HfTiN2 (R3m)

This crystal was derived from HfZrN2 (R3m; itself made from HfN by substitution) by replacing Zr by Ti.

Method
VASP relaxed the cell in PBEsol, with PBE PAW potentials (N, Ti_sv, Hf_pv), a 520 eV cutoff, Gaussian smearing of 0.1 eV. A copy was also relaxed with the machine-learned potential PET-MAD-S 1.6.

Computing times, on virtual CPUs of a shared server
Method | k-points | One run
PBEsol (VASP) | 12×12×12 | 74 s on 1 CPU
r2SCAN (VASP) | 12×12×12 | 3.7 min on 1 CPU
PET-MAD-S 1.6 | n/a | under 1 s on 1 CPU
One run is the wall time to compute the 4-atom cell from scratch, at fixed geometry with those k-points, plus any analysis of its bands, orbitals and charges, which differs between methods.

The plasma energy is the unscreened one, from the bands' slopes on the Fermi surface, which was sampled on a fine grid of its own, and not on the k-mesh. It is not the plasmon's energy, which is shifted by transitions between bands. Among metals that have been measured, Drude fits to optical data mostly come within 10% of such values for simple and noble metals. They are up to about 40% lower for transition metals and their compounds, and lower still for strongly correlated ones. The mean over directions is a root mean square. Spin-orbit coupling can matter with Hf: in tests on metals with 5d elements, it lowered the plasma energy by 5% typically and 17% at most. The product ρλ of resistivity and mean free path follows from the Fermi surface alone, which was sampled on a fine grid of its own, and not on the k-mesh. It assumes one mean free path λ for all electrons, and gives neither ρ nor λ by itself. The smaller it is, the less resistivity a thin film's or wire's surfaces add. As a guide to real films it is rough: among metals that have been measured, fits to resistivity against thickness match it for some, and are larger for most, at times tenfold. The mean over directions is a harmonic one. Spin-orbit coupling can matter with Hf: in tests on W and Pt, it raised ρλ by 10 to 25%.

Structure
The crystal is trigonal (R3m). Its primitive cell in extended XYZ format, in Å:
4
Lattice="-3.3354 0 0 1.6677 -2.8885 0 1.6677 0.9628 5.4304" pbc="T T T"
N 1.668 -0.963 4.844
N 0 0 1.947
Ti 0 -1.926 5.397
Hf 1.668 -0.963 2.746

Properties
Method | Formation energy (eV/atom) | Volume per atom (Å³) | Drude plasma energy (mean over directions), in eV | Resistivity times mean free path, ρλ (mean over directions), in 10⁻¹⁶ Ω m²
PBEsol | −1.576 | 13.08 | 4.51 | 12.8
PET-MAD-S 1.6 | −1.658 | 13.31 | n/a | n/a

It has no band gap in PBEsol, and the states at the Fermi level are mainly Ti d and Hf d.

Stability
At 0 K, PBEsol finds no imaginary vibration at the zone centre.